Crystal record: Zn3GeO4 (P1)

This crystal was derived from Hg3GeO4 (P1) by replacing Hg by Zn.

We optimised the atoms and lattice with plane-wave r2SCAN in VASP. We then ran the hybrid HSE06 (VASP) on the result. For comparison we relaxed it with PBEsol (GPAW).

Computing times, on virtual CPUs of a shared Intel Xeon server
Method | k-points | One run
r2SCAN (VASP) | 5×5×5 | not given
PBEsol (GPAW) | 5×5×5 | 11 min on 2 CPUs
MS2 (GPAW) | 5×5×5 | 13 min on 8 CPUs
HSE06 (VASP) | 3×3×3 | not given
One run is the wall time to compute the 8-atom cell from scratch, at fixed geometry with those k-points, plus any analysis of its bands, orbitals and charges, which differs between methods.

An atom moved by 0.9 Å as the cell relaxed, so its bonds may not be those that it was built with. The cell's proportions changed by 41% as it relaxed. Optical values are for the mean permittivity over polarisations, from direct transitions, broadened by 0.1 eV or more, and lack excitons, local fields and phonons. They have a k-mesh of their own (8×8×8), which can leave them a few per cent off. For HSE06 they come from the transitions of r2SCAN, all moved by the difference between the direct gaps, which can jump by a few tenths of an eV where that gap changes its k-point or its bands. The onset of absorption is not the band gap. In tests on known crystals, it was typically 23% too low in PBEsol and 8% too low in r2SCAN, but 9% too high with the hybrid HSE06. In tests on transparent crystals, the index at 589 nm was typically 11% too high in PBEsol and 6% too high in r2SCAN, and 3 or 4% off with the hybrid HSE06.

The crystal is triclinic (P1). Its primitive cell in fractional coordinates:
a, b, c = 4.955, 6.036, 5.196 Å; α, β, γ = 51.83°, 109.07°, 91.55°
O 0.3835 0.1806 0.1138
O 0.3347 0.6117 0.3043
O 0.6626 0.6888 0.8373
O 0.8822 0.7765 0.355
Ge 0.5568 0.8088 0.4065
Zn 0.9174 0.9266 0.9011
Zn 0.1015 0.3726 0.6294
Zn 0.6085 0.3778 0.272

Band gap (eV): r2SCAN gives 2.35, HSE06 gives 3.06, PBEsol gives 1.98
Formation energy (eV/atom): r2SCAN gives −1.454, PBEsol gives −1.296
Volume per atom (Å³): r2SCAN gives 14.03, PBEsol gives 13.99
Onset of strong absorption (10 per μm), in eV: r2SCAN gives 3.00, HSE06 gives 3.62, PBEsol gives 2.56
Reflectance at 589 nm (%): r2SCAN gives 14.3, HSE06 gives 11.9, PBEsol gives 19.1
Refractive index at 589 nm: r2SCAN gives 2.21, HSE06 gives 2.05, PBEsol gives 2.55

In r2SCAN the gap is indirect; the valence edge is mainly O p and Zn p. Local-orbital LDA in the program SIESTA has no result, as its relaxation didn't settle in 14 steps. The hybrid M05-2X in the program VASP has no result, as it failed a test of convergence.

At 0 K, the machine-learned potential SevenNet-0 finds no imaginary vibration in a supercell of 64 atoms.